Computed properties of Mn2Ag3Al (P4mm)

This crystal was built from Mn2Au3Al (P4mm) by replacing Au by Ag.

PBEsol: plane-wave DFT (GPAW), gave the structure
PET-OMat-S: machine-learned potential, relaxed for itself
r2SCAN: meta-GGA DFT (Quantum ESPRESSO), at the PBEsol geometry

Computing times, on virtual CPUs of a shared Intel Xeon server
Method | k-points | One run
PBEsol (GPAW) | 11×11×4 | 1.7 min on 6 CPUs
r2SCAN (Quantum ESPRESSO) | 11×11×4 | not given
mBEEF (VASP) | 11×11×4 | not given
PET-OMat-S | n/a | under 1 s on 1 CPU
PBEsol+DMFT (w2dynamics) | 16×16×4 | not given
One run is the wall time to compute the 6-atom cell from scratch, at fixed geometry with those k-points, plus any analysis of its bands, orbitals and charges, which differs between methods. DMFT's k-points and times are for primitive cells, which can have fewer atoms, and one run covers its bands and all the iterations of its loop.

The cell's proportions changed by 62% as it relaxed. The formation energy's elemental references include antiferromagnetic fcc Mn. The density of states is a broadened average over interpolated bands, and can be 20% or more from the value at the Fermi level itself. The spins were started parallel, and another order may lie lower.

The crystal is tetragonal (P4mm). Its primitive cell in JSON:
{"lattice_angstrom": [[2.8339, 0.0, 0.0], [0.0, 2.8339, 0.0], [0.0, 0.0, 11.3907]], "species": ["Al", "Mn", "Mn", "Ag", "Ag", "Ag"], "fractional": [[0.5, 0.5, 0.8428], [0.0, 0.0, 0.9833], [0.5, 0.5, 0.4998], [0.0, 0.0, 0.3325], [0.0, 0.0, 0.6719], [0.5, 0.5, 0.1501]]}

At 0 K, PET-OMat-S finds no imaginary vibration in a supercell of 24 atoms. In PBEsol it is unstable against its elements.

Property | PBEsol | PET-OMat-S | r2SCAN
Formation energy (eV/atom) | 0.154 | 0.078 | n/a
Spin moment per atom (μB) | 1.12 | n/a | 1.31
Volume per atom (Å³) | 15.25 | 16.11 | n/a
Bulk modulus (GPa) | n/a | 91 | n/a
Density of states at E_F (states/eV per atom) | 0.65 | n/a | 0.37

It has no band gap in PBEsol, and the states at the Fermi level are mainly Mn d. Dynamical mean-field theory (PBEsol+DMFT in w2dynamics; U = 6 eV and J = 0.76 eV on Mn d) describes the paramagnet at 600 K. Such results depend on U and J. The paramagnet is a bad metal, in which d electrons of Mn scatter too strongly to form quasiparticles, so it has no mass enhancement. It has unscreened d moments of up to 3.8 μB.